Relaxed structures: Na6TlBi

One point defect at a time was put into Na6TlBi: Na vacancy (next to 1 Bi, 10 Na and 3 Tl); Tl vacancy; Bi vacancy. The perfect cell has 32 atoms. Its lattice was held, and the atoms relaxed.

Na6TlBi (R-3m), relaxed in PBEsol (GPAW):
{"group": "R-3m", "cell": {"a": 5.392, "c": 26.965}, "sites": [["Bi", "3a", 0, 0, 0], ["Na", "6c", 0, 0, 0.124], ["Na", "6c", 0, 0, 0.2532], ["Na", "6c", 0, 0, 0.3747], ["Tl", "3b", 0, 0, 0.5]]}

A neutral Na vacancy (next to 1 Bi, 10 Na and 3 Tl) in Na6TlBi (R-3m), 32-atom cell, relaxed in PBEsol (GPAW):
{"group": "R3m", "cell": {"a": 10.783, "c": 26.965}, "sites": [["Bi", "3a", 0, 0, 0.002], ["Bi", "9b", 0.0066, 0.5033, 0.0037], ["Na", "3a", 0, 0, 0.1244], ["Na", "3a", 0, 0, 0.2504], ["Na", "3a", 0, 0, 0.3751], ["Na", "3a", 0, 0, 0.6282], ["Na", "3a", 0, 0, 0.7691], ["Na", "9b", 0.0099, 0.5049, 0.3675], ["Na", "9b", 0.0105, 0.5053, 0.1222], ["Na", "9b", 0.0106, 0.5053, 0.7486], ["Na", "9b", 0.1722, 0.3445, 0.9632], ["Na", "9b", 0.1753, 0.3506, 0.2163], ["Na", "9b", 0.2193, 0.4387, 0.5712], ["Tl", "3a", 0, 0, 0.4986], ["Tl", "9b", 0.1703, 0.3405, 0.8326]]}

A neutral Tl vacancy in Na6TlBi (R-3m), 32-atom cell, relaxed in PBEsol (GPAW):
{"group": "R-3m", "cell": {"a": 10.783, "c": 26.965}, "sites": [["Bi", "3a", 0, 0, 0], ["Bi", "9e", 0, 0.5, 0], ["Na", "6c", 0, 0, 0.1253], ["Na", "6c", 0, 0, 0.2484], ["Na", "6c", 0, 0, 0.3705], ["Na", "18h", 0.0018, 0.5009, 0.1253], ["Na", "18h", 0.0069, 0.5035, 0.3767], ["Na", "18h", 0.0184, 0.5092, 0.7431], ["Tl", "9d", 0, 0.5, 0.5]]}

A neutral Bi vacancy in Na6TlBi (R-3m), 32-atom cell, relaxed in PBEsol (GPAW):
{"group": "R-3m", "cell": {"a": 10.783, "c": 26.965}, "sites": [["Bi", "9e", 0, 0.5, 0], ["Na", "6c", 0, 0, 0.1259], ["Na", "6c", 0, 0, 0.2523], ["Na", "6c", 0, 0, 0.373], ["Na", "18h", 0.0022, 0.5011, 0.3759], ["Na", "18h", 0.0064, 0.5032, 0.8764], ["Na", "18h", 0.0196, 0.5098, 0.2463], ["Tl", "3b", 0, 0, 0.5], ["Tl", "9d", 0, 0.5, 0.5]]}
